Relaxed structures: Ag2As2S3Te3

Biaxial strain was applied to Ag2As2S3Te3 in the (001) plane. Positive strain is tensile. Indices refer to the conventional cell of the ordered crystal (Cm). The atoms and the rest of the lattice relaxed, so that the only stress is the imposed one.

Ag2As2S3Te3 (Cm), -0.5% biaxial strain in the (001) plane, relaxed in PBE (GPAW):
{"group": "Cm", "cell": {"a": 10.869, "b": 8.226, "c": 8.489, "beta": 126.52}, "sites": [["Ag", "4b", 0.4941, 0.2365, 0.0692], ["As", "2a", 0.1942, 0.5, 0.5637], ["As", "2a", 0.3318, 0, 0.3674], ["S", "2a", 0.306, 0, 0.8798], ["S", "4b", 0.0067, 0.3011, 0.433], ["Te", "2a", 0.1351, 0, 0.9709], ["Te", "2a", 0.2275, 0.5, 0.2469], ["Te", "2a", 0.3037, 0.5, 0.9669]]}

Ag2As2S3Te3 (Cm), +0.5% biaxial strain in the (001) plane, relaxed in PBE (GPAW):
{"group": "Cm", "cell": {"a": 10.975, "b": 8.309, "c": 8.469, "beta": 126.89}, "sites": [["Ag", "4b", 0.4931, 0.236, 0.0664], ["As", "2a", 0.1926, 0.5, 0.562], ["As", "2a", 0.3344, 0, 0.3714], ["S", "2a", 0.3056, 0, 0.8822], ["S", "4b", 0.0066, 0.3031, 0.434], ["Te", "2a", 0.1357, 0, 0.972], ["Te", "2a", 0.2243, 0.5, 0.2419], ["Te", "2a", 0.3081, 0.5, 0.9697]]}

Ag2As2S3Te3 (Cm), +1% biaxial strain in the (001) plane, relaxed in PBE (GPAW):
{"group": "Cm", "cell": {"a": 11.028, "b": 8.35, "c": 8.456, "beta": 127.06}, "sites": [["Ag", "4b", 0.0073, 0.2642, 0.9349], ["As", "2a", 0.1645, 0.5, 0.6267], ["As", "2a", 0.3083, 0, 0.4389], ["S", "2a", 0.1944, 0.5, 0.1166], ["S", "4b", 0.4935, 0.1959, 0.5653], ["Te", "2a", 0.1897, 0, 0.0288], ["Te", "2a", 0.2775, 0, 0.761], ["Te", "2a", 0.3638, 0.5, 0.0276]]}

Ag2As2S3Te3 (Cm), +1% biaxial strain in the (001) plane, other dimensions held, relaxed in PBE (GPAW):
{"group": "Cm", "cell": {"a": 11.033, "b": 8.35, "c": 8.51, "beta": 126.99}, "sites": [["Ag", "4b", 0.4916, 0.2361, 0.0653], ["As", "2a", 0.1928, 0.5, 0.5601], ["As", "2a", 0.3375, 0, 0.3744], ["S", "2a", 0.3051, 0, 0.8862], ["S", "4b", 0.0076, 0.3042, 0.4334], ["Te", "2a", 0.1367, 0, 0.9763], ["Te", "2a", 0.2213, 0.5, 0.2366], ["Te", "2a", 0.3082, 0.5, 0.969]]}
